PtMoSe3Te (P3m1)

This crystal was modelled from WMoSe3Te (P3m1; itself made from WSe2 by substitution) by replacing W by Pt.

Method
We optimised the atoms and lattice with plane-wave PBE+D3(BJ) in VASP, keeping the symmetry.

Computing times, on virtual CPUs of a shared server
Method | k-points | One run
PBE+D3(BJ) (VASP) | 14×14×3 | not given
SCAN (GPAW) | 14×14×3 | 3.2 min on 4 CPUs
One run is the wall time to compute the 6-atom cell from scratch, at fixed geometry with those k-points, plus any analysis of its bands, orbitals and charges, which differs between methods.

A machine-learned potential finds that this structure, once disturbed, distorts and gains at least 93 meV per atom. The density of states is a broadened average over interpolated bands, and can be 20% or more from the value at the Fermi level itself.

Structure
The crystal is trigonal, P3m1 (No. 156), with a = 3.376 Å, c = 12.724 Å. Its sites are Se 1a (0, 0, 0.8712), 1b (1/3, 2/3, 0.3932), 1a (0, 0, 0.6128); Mo 1b (1/3, 2/3, 0.7422); Te 1b (1/3, 2/3, 0.1141); Pt 1a (0, 0, 0.2665).

Properties
Property | PBE+D3(BJ)
Formation energy (eV/atom) | −0.274
Volume per atom (Å³) | 20.94
Density of states at E_F (states/eV per atom) | 0.44

It has no band gap in PBE+D3(BJ), and the states at the Fermi level are mainly Pt d and Se p.